Relaxed structures: KLaTe2

A uniaxial stress strained KLaTe2 along [1-100]. Positive strain is tensile. The atoms and the rest of the lattice relaxed, so that the only stress is the imposed one.

KLaTe2 (R-3m), relaxed in PBEsol (Quantum ESPRESSO):
{"group": "R-3m", "cell": {"a": 4.639, "c": 24.172}, "sites": [["K", "3b", 0, 0, 0.5], ["La", "3a", 0, 0, 0], ["Te", "6c", 0, 0, 0.2605]]}

KLaTe2 (R-3m), relaxed in r2SCAN+rVV10 (VASP):
{"group": "R-3m", "cell": {"a": 4.689, "c": 24.253}, "sites": [["K", "3b", 0, 0, 0.5], ["La", "3a", 0, 0, 0], ["Te", "6c", 0, 0, 0.2598]]}

KLaTe2 (R-3m), -1% uniaxial strain along [1-100], relaxed in PBEsol (Quantum ESPRESSO):
{"group": "C2/m", "cell": {"a": 7.955, "b": 4.651, "c": 8.523, "beta": 108.44}, "sites": [["K", "2d", 0, 0.5, 0.5], ["La", "2a", 0, 0, 0], ["Te", "4i", 0.2395, 0.5, 0.2189]]}

KLaTe2 (R-3m), -2% uniaxial strain along [1-100], relaxed in PBEsol (Quantum ESPRESSO):
{"group": "C2/m", "cell": {"a": 7.874, "b": 4.664, "c": 8.556, "beta": 108.53}, "sites": [["K", "2d", 0, 0.5, 0.5], ["La", "2a", 0, 0, 0], ["Te", "4i", 0.2395, 0.5, 0.2193]]}

KLaTe2 (R-3m), -3% uniaxial strain along [1-100], relaxed in PBEsol (Quantum ESPRESSO):
{"group": "C2/m", "cell": {"a": 7.794, "b": 4.679, "c": 8.591, "beta": 108.66}, "sites": [["K", "2d", 0, 0.5, 0.5], ["La", "2a", 0, 0, 0], ["Te", "4i", 0.2396, 0.5, 0.2196]]}

KLaTe2 (R-3m), -3% uniaxial strain along [1-100], relaxed in r2SCAN+rVV10 (VASP):
{"group": "C2/m", "cell": {"a": 7.878, "b": 4.728, "c": 8.626, "beta": 108.74}, "sites": [["K", "2d", 0, 0.5, 0.5], ["La", "2a", 0, 0, 0], ["Te", "4i", 0.2403, 0.5, 0.2214]]}

KLaTe2 (R-3m), -3% uniaxial strain along [1-100], other dimensions held, relaxed in PBEsol (Quantum ESPRESSO):
{"group": "C2/m", "cell": {"a": 7.794, "b": 4.639, "c": 8.465, "beta": 107.87}, "sites": [["K", "2d", 0, 0.5, 0.5], ["La", "2a", 0, 0, 0], ["Te", "4i", 0.2383, 0.5, 0.2217]]}
